Relaxed structures: TaRuCoGa

One point defect at a time was put into TaRuCoGa: Ta-on-Ga antisite; Ru vacancy; Ga-on-Ru antisite. The perfect cell has 32 atoms. Its lattice was held, and the atoms relaxed.

TaRuCoGa (F-43m), spin-polarized, relaxed in r2SCAN:
{"group": "F-43m", "cell": {"a": 6.06}, "sites": [["Co", "4d", 0.25, 0.25, 0.75], ["Ga", "4b", 0, 0, 0.5], ["Ru", "4c", 0.25, 0.25, 0.25], ["Ta", "4a", 0, 0, 0]]}

A neutral Ta-on-Ga antisite in TaRuCoGa (F-43m), 32-atom cell, spin-polarized, relaxed in r2SCAN:
{"group": "F-43m", "cell": {"a": 12.121}, "sites": [["Co", "16e", 0.1229, 0.1229, 0.1229], ["Co", "16e", 0.1247, 0.1247, 0.6247], ["Ga", "4c", 0.25, 0.25, 0.25], ["Ga", "24f", 0, 0, 0.2501], ["Ru", "16e", 0.1245, 0.1245, 0.3755], ["Ru", "16e", 0.1273, 0.1273, 0.8727], ["Ta", "4a", 0, 0, 0], ["Ta", "4b", 0, 0, 0.5], ["Ta", "4d", 0.25, 0.25, 0.75], ["Ta", "24g", 0.0045, 0.25, 0.25]]}

A neutral Ta-on-Ga antisite in TaRuCoGa (F-43m), 32-atom cell, spin-polarized, relaxed in PBEsol:
{"group": "F-43m", "cell": {"a": 12.05}, "sites": [["Co", "16e", 0.123, 0.123, 0.123], ["Co", "16e", 0.1243, 0.1243, 0.6243], ["Ga", "4c", 0.25, 0.25, 0.25], ["Ga", "24f", 0, 0, 0.25], ["Ru", "16e", 0.1246, 0.1246, 0.3754], ["Ru", "16e", 0.1268, 0.1268, 0.8732], ["Ta", "4a", 0, 0, 0], ["Ta", "4b", 0, 0, 0.5], ["Ta", "4d", 0.25, 0.25, 0.75], ["Ta", "24g", 0.0039, 0.25, 0.25]]}

A neutral Ru vacancy in TaRuCoGa (F-43m), 32-atom cell, spin-polarized, relaxed in r2SCAN:
{"group": "F-43m", "cell": {"a": 12.121}, "sites": [["Co", "4c", 0.25, 0.25, 0.25], ["Co", "4d", 0.25, 0.25, 0.75], ["Co", "24f", 0, 0, 0.2513], ["Ga", "16e", 0.1198, 0.1198, 0.8802], ["Ga", "16e", 0.1255, 0.1255, 0.3745], ["Ru", "4b", 0, 0, 0.5], ["Ru", "24g", 0.0003, 0.25, 0.25], ["Ta", "16e", 0.1212, 0.1212, 0.1212], ["Ta", "16e", 0.1255, 0.1255, 0.6255]]}

A neutral Ru vacancy in TaRuCoGa (F-43m), 32-atom cell, spin-polarized, relaxed in PBEsol:
{"group": "F-43m", "cell": {"a": 12.05}, "sites": [["Co", "4c", 0.25, 0.25, 0.25], ["Co", "4d", 0.25, 0.25, 0.75], ["Co", "24f", 0, 0, 0.2513], ["Ga", "16e", 0.1193, 0.1193, 0.8807], ["Ga", "16e", 0.1254, 0.1254, 0.3746], ["Ru", "4b", 0, 0, 0.5], ["Ru", "24g", 0.0004, 0.25, 0.25], ["Ta", "16e", 0.1212, 0.1212, 0.1212], ["Ta", "16e", 0.1255, 0.1255, 0.6255]]}

A neutral Ga-on-Ru antisite in TaRuCoGa (F-43m), 32-atom cell, spin-polarized, relaxed in r2SCAN:
{"group": "F-43m", "cell": {"a": 12.121}, "sites": [["Co", "4c", 0.25, 0.25, 0.25], ["Co", "4d", 0.25, 0.25, 0.75], ["Co", "24f", 0, 0, 0.248], ["Ga", "4a", 0, 0, 0], ["Ga", "16e", 0.1244, 0.1244, 0.3756], ["Ga", "16e", 0.1264, 0.1264, 0.8736], ["Ru", "4b", 0, 0, 0.5], ["Ru", "24g", 0.0001, 0.25, 0.75], ["Ta", "16e", 0.1245, 0.1245, 0.6245], ["Ta", "16e", 0.1266, 0.1266, 0.1266]]}

A neutral Ga-on-Ru antisite in TaRuCoGa (F-43m), 32-atom cell, spin-polarized, relaxed in PBEsol:
{"group": "F-43m", "cell": {"a": 12.05}, "sites": [["Co", "4c", 0.25, 0.25, 0.25], ["Co", "4d", 0.25, 0.25, 0.75], ["Co", "24f", 0, 0, 0.2495], ["Ga", "4a", 0, 0, 0], ["Ga", "16e", 0.1243, 0.1243, 0.3757], ["Ga", "16e", 0.126, 0.126, 0.874], ["Ru", "4b", 0, 0, 0.5], ["Ru", "24g", 0, 0.25, 0.75], ["Ta", "16e", 0.1245, 0.1245, 0.6245], ["Ta", "16e", 0.1263, 0.1263, 0.1263]]}
